Relaxed structures: YPt2Sn

In YPt2Sn, every Sn atom was replaced by Si or Pb. Each began in the structure of YPt2Sn, and the atoms and the lattice relaxed within its symmetry.

YPt2Sn (P63/mmc), relaxed in rMS-RPBEl (VASP):
{"group": "P6_3/mmc", "cell": {"a": 4.527, "c": 9.045}, "sites": [["Pt", "4f", "1/3", "2/3", 0.5879], ["Sn", "2a", 0, 0, 0], ["Y", "2c", "1/3", "2/3", 0.25]]}

YPt2Si (P63/mmc), relaxed in PBEsol (GPAW):
{"group": "P6_3/mmc", "cell": {"a": 4.234, "c": 9.118}, "sites": [["Pt", "4f", "1/3", "2/3", 0.5789], ["Si", "2a", 0, 0, 0], ["Y", "2c", "1/3", "2/3", 0.25]]}

YPt2Si (P63/mmc), relaxed in rMS-RPBEl (VASP):
{"group": "P6_3/mmc", "cell": {"a": 4.228, "c": 9.343}, "sites": [["Pt", "4f", "1/3", "2/3", 0.5747], ["Si", "2a", 0, 0, 0], ["Y", "2c", "1/3", "2/3", 0.25]]}

YPt2Pb (P63/mmc), relaxed in PBEsol (GPAW):
{"group": "P6_3/mmc", "cell": {"a": 4.611, "c": 8.904}, "sites": [["Pb", "2a", 0, 0, 0], ["Pt", "4f", "1/3", "2/3", 0.593], ["Y", "2c", "1/3", "2/3", 0.25]]}

YPt2Pb (P63/mmc), relaxed in rMS-RPBEl (VASP):
{"group": "P6_3/mmc", "cell": {"a": 4.638, "c": 8.991}, "sites": [["Pb", "2a", 0, 0, 0], ["Pt", "4f", "1/3", "2/3", 0.5934], ["Y", "2c", "1/3", "2/3", 0.25]]}
